BaNiSn4 (Pnma)

The starting structure is that of KAlSb4 (Pnma), with Al replaced by Ni, Sb replaced by Sn, and K replaced by Ba.

VASP relaxed the atoms and the lattice in PBE, with PBE PAW potentials (Ni_pv, Sn_d, Ba_sv_GW), a 520 eV cutoff, Gaussian smearing of 0.1 eV and 3×6×2 k-points along the computed cell's own vectors. The spins are collinear and spin–orbit coupling is left out, so no moment has an orbital part. An atom's moment is the part within a sphere round it, so the atoms' moments needn't add up to the cell's.

Computing times, on virtual CPUs of a shared server
Method | k-points | Work | Runs | Total CPU time
PBE (VASP) | 3×6×2 | 1 cell of 24 atoms, relaxed | 7 | 15 h
A total includes any relaxation, mostly from another method's geometry, and further runs for band edges, spin states, other properties or references, whose cells and meshes can differ.

The atoms moved far, or the cell changed much in shape, as it relaxed. So its bonds may not be those of the starting structure. The PBE formation energy is against the pure elements, each relaxed by the same method, and has no fitted corrections. In a test on known compounds, such values lay typically 0.05 eV per atom from measured enthalpies, and over 0.18 in one case of ten. It doesn't show whether the crystal is stable against other compounds.

Property | Method and value
Net spin moment of the 24-atom cell | PBE gives 0.00 μB
Formation energy | PBE gives −0.297 eV/atom
Volume | PBE gives 28.55 Å³ per atom

In PBE the state given has no atom with a moment of 0.1 μB or more, and no gap or one of under 0.1 eV. Its spins started with sizes of 1.5 μB on Ni. The crystal was first relaxed from a start with parallel spins, and two other patterns of signs were then tried at that geometry. Both ended with much the same moments as the first. An order that wasn't tried may lie lower. The relaxation kept the symmetry of the atoms and their starting spins. Any distortions of under 0.02 Å were then averaged out.

The crystal is orthorhombic, Pnma (No. 62), with a = 8.416 Å, b = 4.381 Å, c = 18.580 Å. These and the sites are of the conventional cell, and the computed one has 24 atoms.

Element | Site | Position | Spin moment in PBE (μB)
Ni | 4c | 0.1644, 3/4, 0.3320 | 0.00
Sn | 4c | 0.2019, 1/4, 0.4136 | 0.00
Sn | 4c | 0.1309, 1/4, 0.7173 | 0.00
Sn | 4c | 0.0491, 1/4, 0.8822 | 0.00
Sn | 4c | 0.1209, 1/4, 0.2477 | 0.00
Ba | 4c | 0.2774, 1/4, 0.0623 | 0.00